Crystal record: Li4Co3Sn5O16 (Cm)

The starting structure is Materials Project mp-1177466.

Method
VASP relaxed the atoms and the lattice in PBE+U, with PBE PAW potentials (Li_sv, O, Co, Sn_d), a 520 eV cutoff, Gaussian smearing of 0.05 eV, U = 3.32 eV on Co d and 4×4×2 k-points along the computed cell's own vectors. r2SCAN was run once at that geometry, with no U, from the same starting spins. The spins are collinear and spin–orbit coupling is left out, so no moment has an orbital part. An atom's moment is the part within a sphere round it, so the atoms' moments needn't add up to the cell's. In a test, such moments on V to Ni lay typically 0.2 to 0.4 μB from measured ordered moments. In a test, a search of spin orders like the one below ended with antiparallel spins for three in four known antiferromagnets, and with parallel ones for seven in eight ferromagnets.

Computing times, on virtual CPUs of a shared Intel Xeon server
Method | k-points | Work | Runs | Total CPU time
PBE+U (VASP) | 4×4×2 | 1 cell of 28 atoms, relaxed | 14 | 20 h
r2SCAN (VASP) | 4×4×2 | 1 cell of 28 atoms, fixed geometry | 1 | 3.6 h
A total includes any relaxation, mostly from another method's geometry, and further runs for band edges, spin states, other properties or references, whose cells and meshes can differ.

The PBE+U formation energy is against the pure elements, each relaxed by the same method but with no U on Co. It includes the fitted corrections of Wang et al. (2021) that the Materials Project uses: −0.687 eV for each O and −1.638 eV for each Co. In a test on known compounds, such values lay typically 0.05 eV per atom from measured enthalpies, and over 0.18 in one case of ten. It doesn't show whether the crystal is stable against other compounds.

Structure
The crystal is monoclinic (Cm). Its 28-atom cell in POSCAR format:
Li4Co3Sn5O16
1.0
5.3192 -3.0781 0.0198
5.3192 3.0781 0.0198
0.0255 0 9.8512
Li O Co Sn
4 16 3 5
Direct
0.6712 0.6712 0.1059
0.981 0.981 0.0134
0.9909 0.9909 0.5037
0.3315 0.3315 0.5959
0.3241 0.8349 0.403
0.5144 0.5144 0.6561
0.6643 0.6643 0.9003
0.0012 0.0012 0.6879
0.9972 0.9972 0.1964
0.8349 0.3241 0.403
0.5126 0.9672 0.6532
0.9672 0.5126 0.6532
0.1628 0.1628 0.9074
0.8385 0.8385 0.3925
0.0376 0.4874 0.1564
0.4874 0.0376 0.1564
0.337 0.337 0.3933
0.1667 0.676 0.9058
0.4818 0.4818 0.1699
0.676 0.1667 0.9058
0.8304 0.8304 0.7848
0.1746 0.6619 0.2856
0.6619 0.1746 0.2856
0.3398 0.8323 0.7857
0.6707 0.6707 0.5065
0.8323 0.3398 0.7857
0.1715 0.1715 0.2865
0.3396 0.3396 0.0122

Spin moments in μB, in the same order of atoms:
PBE+U: 0.00 0.00 0.00 0.00 0.09 0.00 0.03 0.03 0.00 −0.08 0.05 0.03 0.00 0.00 0.09 −0.09 0.00 0.03 0.00 0.03 2.71 3.07 −3.07 0.00 0.00 0.00 0.00 0.01
r2SCAN: 0.00 0.00 0.00 0.00 0.08 0.00 0.05 0.04 −0.01 −0.09 0.06 0.05 0.00 0.00 0.08 −0.09 0.00 0.04 −0.01 0.05 2.72 3.00 −3.02 0.00 0.00 0.00 0.00 0.01

Results
Property | Method and value
Net spin moment of the 28-atom cell | PBE+U gives 3.00 μB, r2SCAN gives 3.01 μB
Formation energy | PBE+U gives −1.951 eV/atom
Volume | PBE+U gives 11.52 Å³ per atom

In PBE+U the state given has antiparallel spins that don't cancel, and a gap at the computed k-points. Its spins started with sizes of 4 μB on Co. The crystal was first relaxed from a start with parallel spins, and two other patterns of signs were then tried at that geometry. The lower lay 19 meV per atom of Co below the first state, so it was relaxed in its turn and is the one given. The first had parallel spins, with a net moment of 11.00 μB for this cell. An order that wasn't tried may lie lower. The same was done from low starting moments on Co, which ended 8 meV per atom higher, with up to 1.0 μB on Co. The relaxation kept the symmetry of the atoms and their starting spins. Any distortions of under 0.02 Å were then averaged out.